Crystal record: CuZn5O6 (P31m)

This crystal was built from MgZn5O6 (P31m; itself made from ZnO by substitution) by replacing Mg by Cu.

VASP relaxed the cell in PBE, with PBE PAW potentials (O, Cu, Zn), a 520 eV cutoff, Gaussian smearing of 0.1 eV. A copy was also relaxed with the machine-learned potential MACE-MPA-0.

Computing times, on virtual CPUs of a shared server
Method | k-points | One run
PBE (VASP) | 6×6×6 | 4.1 min on 2 CPUs
MACE-MPA-0 | n/a | under 1 s on 1 CPU
One run is the wall time to compute the 12-atom cell from scratch, at fixed geometry with those k-points, plus any analysis of its bands, orbitals and charges, which differs between methods.

The density of states is a broadened average over interpolated bands, and can be 20% or more from the value at the Fermi level itself. The orbitals' densities at the program's own Fermi level add up to more than the PBE density of states. Two such values in three are over 10% too low, and some by half. PBE often misses the gap of magnetic compounds like this one. The spins were started parallel, and another order may lie lower.

data_CuZn5O6
_symmetry_space_group_name_H-M 'P31m'
_symmetry_Int_Tables_number 157
_cell_length_a 5.688
_cell_length_b 5.688
_cell_length_c 5.293
_cell_angle_alpha 90
_cell_angle_beta 90
_cell_angle_gamma 120
loop_
_atom_site_label
_atom_site_fract_x
_atom_site_fract_y
_atom_site_fract_z
O1 0.3333 0.6667 0.8807
O2 0 0.3356 0.3803
O3 0 0 0.8786
Cu1 0 0 0.4964
Zn1 0.3333 0.6667 0.5015
Zn2 0 0.3319 0.0005

At 0 K, MACE-MPA-0 finds no imaginary vibration in a supercell of 24 atoms.

Property | Method and value
Formation energy (eV/atom) | PBE gives −1.228, MACE-MPA-0 gives −1.375
Spin moment per atom (μB) | PBE gives 0.08
Volume per atom (Å³) | PBE gives 12.36, MACE-MPA-0 gives 12.36
Bulk modulus (GPa) | MACE-MPA-0 gives 126
Density of states within 0.4 eV of E_F (states/eV per atom) | PBE gives 0.33

It has no band gap in PBE, and the states at the Fermi level are mainly Cu d and O p.